Tetragonal VGeSb from first principles

The starting structure is a calculated one from the Alexandria database (agm002192093).

Our DFT code relaxed the cell in r2SCAN, with our DFT code's soft PAW datasets, plane waves to 500 eV, Gaussian smearing of 0.1 eV. A copy was also relaxed with PBEsol (our DFT code).

Computing times, on virtual CPUs of a shared AMD EPYC server
Method | k-points | One run
r2SCAN (our DFT code) | 10×10×5 | 49 s on 1 CPU
PBEsol (our DFT code) | 10×10×5 | 33 s on 1 CPU
LAK (VASP) | 10×10×5 | not given
rMS-RPBEl (VASP) | 10×10×5 | not given
HSE06 (our DFT code) | 8×8×4 | 51 s on 4 CPUs
One run is the wall time to compute the 6-atom cell from scratch, at fixed geometry with those k-points, plus any analysis of its bands, orbitals and charges, which differs between methods.

The plasma energy is the unscreened one, from the bands' slopes on the Fermi surface, which was sampled on a fine grid of its own, and not on the k-mesh. It is not the plasmon's energy, which is shifted by transitions between bands. Among metals that have been measured, Drude fits to optical data mostly come within 10% of such values for simple and noble metals. They are up to about 40% lower for transition metals and their compounds, and lower still for strongly correlated ones. The mean over directions is a root mean square. The product ρλ of resistivity and mean free path follows from the Fermi surface alone, which was sampled on a fine grid of its own, and not on the k-mesh. It assumes one mean free path λ for all electrons, and gives neither ρ nor λ by itself. The smaller it is, the less resistivity a thin film's or wire's surfaces add. As a guide to real films it is rough: among metals that have been measured, fits to resistivity against thickness match it for some, and are larger for most, at times tenfold. The mean over directions is a harmonic one, and can be far from the value in any one direction: here the values in the basal plane and along c differ by a factor of up to 1.8.

The crystal is tetragonal (P4/nmm). Its primitive cell in JSON:
{"lattice_angstrom": [[3.6332, 0.0, 0.0], [0.0, 3.6332, 0.0], [0.0, 0.0, 7.8577]], "species": ["V", "V", "Ge", "Ge", "Sb", "Sb"], "fractional": [[0.5, 0.0, 0.2436], [0.0, 0.5, 0.7564], [0.0, 0.0, 0.0], [0.5, 0.5, 0.0], [0.5, 0.0, 0.6181], [0.0, 0.5, 0.3819]]}

Property | r2SCAN | PBEsol
Formation energy (eV/atom) | −0.164 | −0.240
Volume per atom (Å³) | 17.29 | 16.92
Drude plasma energy (mean over directions), in eV | 1.71 | 1.77
Resistivity times mean free path, ρλ (mean over directions), in 10⁻¹⁶ Ω m² | 53.9 | 46.0

It has no band gap in r2SCAN, and the states at the Fermi level are mainly V d. It has none in HSE06 either.

At 0 K, PBEsol finds no imaginary vibration in a supercell of 192 atoms.